Magnetic moments of NdMn5In (C2/m)

The starting structure is that of EuCu5In (R-3m), with Eu replaced by Nd, and Cu replaced by Mn.

VASP relaxed the atoms and the lattice in PBE, with PBE PAW potentials (Mn_pv, In_d, Nd_3), a 520 eV cutoff, Gaussian smearing of 0.1 eV and 5×3×5 k-points along the computed cell's own vectors. The spins are collinear and spin–orbit coupling is left out, so no moment has an orbital part. An atom's moment is the part within a sphere round it, so the atoms' moments needn't add up to the cell's. In a test, such moments on V to Ni lay typically 0.2 to 0.4 μB from measured ordered moments. In a test, a search of spin orders like the one below ended with antiparallel spins for three in four known antiferromagnets, and with parallel ones for seven in eight ferromagnets.

Computing times, on virtual CPUs of a shared Intel Xeon server
Method | k-points | Work | Runs | Total CPU time
PBE (VASP) | 5×3×5 | 1 cell of 28 atoms, relaxed | 15 | 43 h
A total includes any relaxation, mostly from another method's geometry, and further runs for band edges, spin states, other properties or references, whose cells and meshes can differ.

The 4f electrons of Nd are frozen in the core, as in Nd³⁺, so no computed moment includes theirs. By Hund's rules the free ion has 3.27 μB, from spin and orbit together, and a crystal's field can lower that. The PBE formation energy is against the pure elements, each relaxed by the same method, and has no fitted corrections. In a test on known compounds, such values lay typically 0.05 eV per atom from measured enthalpies, and over 0.18 in one case of ten.

The crystal is monoclinic (C2/m). Its 28-atom cell in POSCAR format:
NdMn5In
1.0
2.5505 4.4175 0
-7.6657 4.4258 -0.0579
2.6106 1.4378 10.2423
Mn In Nd
20 4 4
Direct
0.7412 0.0848 0.5176
0.7588 0.4152 0.4824
0.941 0.3535 0.118
0.559 0.1465 0.882
0.5931 0.4759 0.2997
0.8536 0.2058 0.2928
0.1072 0.4759 0.2997
0.3928 0.0241 0.7003
0.6464 0.2942 0.7072
0.9069 0.0241 0.7003
0.2412 0.5848 0.5176
0.2588 0.9152 0.4824
0.441 0.8535 0.118
0.059 0.6465 0.882
0.0931 0.9759 0.2997
0.3536 0.7058 0.2928
0.6072 0.9759 0.2997
0.8928 0.5241 0.7003
0.1464 0.7942 0.7072
0.4069 0.5241 0.7003
0.4177 0.1988 0.1647
0.0823 0.3012 0.8353
0.9177 0.6988 0.1647
0.5823 0.8012 0.8353
0 0 0
0.25 0.25 0.5
0.5 0.5 0
0.75 0.75 0.5

Spin moments in μB, without the 4f electrons of Nd, in the same order of atoms:
PBE: 2.57 −2.57 −2.67 2.67 2.20 2.41 2.20 −2.20 −2.41 −2.20 −2.57 2.57 2.67 −2.67 −2.20 −2.41 −2.20 2.20 2.41 2.20 −0.02 0.02 0.02 −0.02 −0.04 0.00 0.04 0.00

Property | Method and value
Net spin moment of the 28-atom cell, without the 4f electrons of Nd | PBE gives 0.00 μB
Formation energy | PBE gives 0.080 eV/atom
Volume | PBE gives 16.50 Å³ per atom

In PBE the state given has antiparallel spins that cancel, and no gap or one of under 0.1 eV. Its spins started with sizes of 4 μB on Mn. The cell was doubled to hold this order. The crystal was first relaxed from a start with parallel spins, and two other patterns of signs were then tried at that geometry. The lower lay 49 meV per atom of Mn below the first state, so it was relaxed in its turn and is the one given. The first had no atom with a moment of 0.1 μB or more, with a net moment of 0.00 μB for this cell. An order that wasn't tried may lie lower. The relaxation kept the symmetry of the atoms and their starting spins. Any distortions of under 0.02 Å were then averaged out. The crystal started in the space group R-3m and ended in C2/m. That change may belong to this one state at 0 K, and need not be seen in a sample.

As the formation energy is positive, the crystal is unstable against its elements in this method.